Relaxed structures: Rb2Au2I5Cl

Biaxial strain was applied to Rb2Au2I5Cl in the (100) plane. Positive strain is tensile. Indices refer to the conventional cell of the ordered crystal (Cm). The atoms and the rest of the lattice relaxed, so that the only stress is the imposed one.

Rb2Au2I5Cl (Cm), relaxed in LDA (SIESTA):
{"group": "Cm", "cell": {"a": 12.923, "b": 7.782, "c": 8.243, "beta": 123.05}, "sites": [["Au", "2a", 0.0167, 0.5, 0.5071], ["Au", "2a", 0.497, 0.5, 0.9935], ["Cl", "2a", 0.2338, 0.5, 0.6623], ["I", "2a", 0.2732, 0, 0.333], ["I", "4b", 0.0303, 0.2466, 0.7929], ["I", "4b", 0.4604, 0.258, 0.1946], ["Rb", "2a", 0.2383, 0.5, 0.2753], ["Rb", "2a", 0.2596, 0, 0.7538]]}

Rb2Au2I5Cl (Cm), -1% biaxial strain in the (100) plane, relaxed in r2SCAN (VASP):
{"group": "Cm", "cell": {"a": 13.462, "b": 7.954, "c": 8.542, "beta": 120.94}, "sites": [["Au", "2a", 0.0018, 0, 0.0054], ["Au", "2a", 0.4895, 0, 0.4972], ["Cl", "2a", 0.288, 0, 0.3602], ["I", "2a", 0.2127, 0.5, 0.6516], ["I", "4b", 0.0345, 0.2349, 0.8122], ["I", "4b", 0.4701, 0.2623, 0.1971], ["Rb", "2a", 0.236, 0.5, 0.2373], ["Rb", "2a", 0.2627, 0, 0.7295]]}

Rb2Au2I5Cl (Cm), -1% biaxial strain in the (100) plane, relaxed in PBEsol (VASP):
{"group": "Cm", "cell": {"a": 13.294, "b": 7.84, "c": 8.252, "beta": 121.2}, "sites": [["Au", "2a", 0, 0, 0.0035], ["Au", "2a", 0.489, 0, 0.497], ["Cl", "2a", 0.2844, 0, 0.3499], ["I", "2a", 0.2165, 0.5, 0.6639], ["I", "4b", 0.0301, 0.2372, 0.8013], ["I", "4b", 0.4753, 0.2593, 0.2084], ["Rb", "2a", 0.2379, 0.5, 0.2362], ["Rb", "2a", 0.2614, 0, 0.73]]}

Rb2Au2I5Cl (Cm), -1% biaxial strain in the (100) plane, relaxed in LDA (SIESTA):
{"group": "Cm", "cell": {"a": 13.029, "b": 7.706, "c": 8.16, "beta": 123.57}, "sites": [["Au", "2a", 0.0157, 0.5, 0.5059], ["Au", "2a", 0.4968, 0.5, 0.9928], ["Cl", "2a", 0.2342, 0.5, 0.6662], ["I", "2a", 0.2712, 0, 0.3286], ["I", "4b", 0.0325, 0.2491, 0.7935], ["I", "4b", 0.4603, 0.2566, 0.1962], ["Rb", "2a", 0.2397, 0.5, 0.2773], ["Rb", "2a", 0.2568, 0, 0.7499]]}

Rb2Au2I5Cl (Cm), -2% biaxial strain in the (100) plane, relaxed in r2SCAN (VASP):
{"group": "Cm", "cell": {"a": 13.535, "b": 7.874, "c": 8.456, "beta": 120.99}, "sites": [["Au", "2a", 0.0013, 0, 0.0049], ["Au", "2a", 0.4902, 0, 0.4978], ["Cl", "2a", 0.2889, 0, 0.3585], ["I", "2a", 0.2131, 0.5, 0.6541], ["I", "4b", 0.0336, 0.2364, 0.8096], ["I", "4b", 0.47, 0.2606, 0.1988], ["Rb", "2a", 0.2375, 0.5, 0.2384], ["Rb", "2a", 0.2619, 0, 0.7296]]}

Rb2Au2I5Cl (Cm), -2% biaxial strain in the (100) plane, relaxed in PBEsol (VASP):
{"group": "Cm", "cell": {"a": 13.354, "b": 7.761, "c": 8.17, "beta": 121.14}, "sites": [["Au", "2a", 0.4893, 0, 0.4973], ["Au", "2a", 0.4992, 0.5, 0.0027], ["Cl", "2a", 0.2849, 0, 0.3488], ["I", "2a", 0.2167, 0.5, 0.6653], ["I", "4b", 0.0307, 0.2384, 0.8002], ["I", "4b", 0.4738, 0.2576, 0.2083], ["Rb", "2a", 0.2388, 0.5, 0.2369], ["Rb", "2a", 0.2621, 0, 0.7321]]}

Rb2Au2I5Cl (Cm), -2% biaxial strain in the (100) plane, relaxed in LDA (SIESTA):
{"group": "Cm", "cell": {"a": 13.113, "b": 7.629, "c": 8.08, "beta": 123.58}, "sites": [["Au", "2a", 0.0156, 0.5, 0.5053], ["Au", "2a", 0.4972, 0.5, 0.9931], ["Cl", "2a", 0.2341, 0.5, 0.6684], ["I", "2a", 0.2712, 0, 0.3269], ["I", "4b", 0.0348, 0.2501, 0.7949], ["I", "4b", 0.4585, 0.2562, 0.1956], ["Rb", "2a", 0.2398, 0.5, 0.2777], ["Rb", "2a", 0.2553, 0, 0.7476]]}

Rb2Au2I5Cl (Cm), -3% biaxial strain in the (100) plane, relaxed in r2SCAN (VASP):
{"group": "Cm", "cell": {"a": 13.609, "b": 7.794, "c": 8.371, "beta": 120.98}, "sites": [["Au", "2a", 0.0092, 0.5, 0.5016], ["Au", "2a", 0.4993, 0.5, 0.9957], ["Cl", "2a", 0.2103, 0.5, 0.6426], ["I", "2a", 0.2865, 0, 0.344], ["I", "4b", 0.0309, 0.2411, 0.8004], ["I", "4b", 0.4666, 0.2623, 0.1923], ["Rb", "2a", 0.2384, 0.5, 0.2696], ["Rb", "2a", 0.2613, 0, 0.761]]}

Rb2Au2I5Cl (Cm), -3% biaxial strain in the (100) plane, relaxed in PBEsol (VASP):
{"group": "Cm", "cell": {"a": 13.444, "b": 7.682, "c": 8.088, "beta": 121.14}, "sites": [["Au", "2a", 0.0016, 0, 0.9982], ["Au", "2a", 0.0103, 0.5, 0.5023], ["Cl", "2a", 0.2143, 0.5, 0.6522], ["I", "2a", 0.2832, 0, 0.3332], ["I", "4b", 0.0285, 0.2439, 0.7927], ["I", "4b", 0.468, 0.2606, 0.2], ["Rb", "2a", 0.2375, 0.5, 0.2669], ["Rb", "2a", 0.2601, 0, 0.7619]]}

Rb2Au2I5Cl (Cm), -3% biaxial strain in the (100) plane, relaxed in LDA (SIESTA):
{"group": "Cm", "cell": {"a": 13.222, "b": 7.551, "c": 8.001, "beta": 123.61}, "sites": [["Au", "2a", 0.0163, 0.5, 0.505], ["Au", "2a", 0.4988, 0.5, 0.9949], ["Cl", "2a", 0.2345, 0.5, 0.6714], ["I", "2a", 0.272, 0, 0.3258], ["I", "4b", 0.0371, 0.251, 0.7965], ["I", "4b", 0.4558, 0.2558, 0.1934], ["Rb", "2a", 0.2401, 0.5, 0.2792], ["Rb", "2a", 0.2525, 0, 0.7439]]}

Rb2Au2I5Cl (Cm), -3% biaxial strain in the (100) plane, other dimensions held, relaxed in r2SCAN (VASP):
{"group": "Cm", "cell": {"a": 13.278, "b": 7.794, "c": 8.372, "beta": 120.06}, "sites": [["Au", "2a", 0.0015, 0, 0.0052], ["Au", "2a", 0.4902, 0, 0.4981], ["Cl", "2a", 0.2862, 0, 0.3592], ["I", "2a", 0.2161, 0.5, 0.6524], ["I", "4b", 0.0359, 0.2378, 0.8089], ["I", "4b", 0.4677, 0.2586, 0.1991], ["Rb", "2a", 0.2341, 0.5, 0.2335], ["Rb", "2a", 0.2646, 0, 0.7356]]}

Rb2Au2I5Cl (Cm), -3% biaxial strain in the (100) plane, other dimensions held, relaxed in PBEsol (VASP):
{"group": "Cm", "cell": {"a": 13.126, "b": 7.682, "c": 8.087, "beta": 120.42}, "sites": [["Au", "2a", 0.4888, 0, 0.4974], ["Au", "2a", 0.4993, 0.5, 0.0027], ["Cl", "2a", 0.2816, 0, 0.3491], ["I", "2a", 0.2194, 0.5, 0.6634], ["I", "4b", 0.034, 0.2395, 0.8006], ["I", "4b", 0.4707, 0.2557, 0.2073], ["Rb", "2a", 0.2361, 0.5, 0.2336], ["Rb", "2a", 0.2653, 0, 0.738]]}

Rb2Au2I5Cl (Cm), -3% biaxial strain in the (100) plane, other dimensions held, relaxed in LDA (SIESTA):
{"group": "Cm", "cell": {"a": 12.815, "b": 7.551, "c": 7.994, "beta": 122.29}, "sites": [["Au", "2a", 0.0026, 0, 0.0069], ["Au", "2a", 0.4838, 0, 0.496], ["Cl", "2a", 0.2624, 0, 0.3331], ["I", "2a", 0.2316, 0.5, 0.6697], ["I", "4b", 0.0462, 0.244, 0.8061], ["I", "4b", 0.4609, 0.2484, 0.2031], ["Rb", "2a", 0.2384, 0.5, 0.2452], ["Rb", "2a", 0.2669, 0, 0.7308]]}
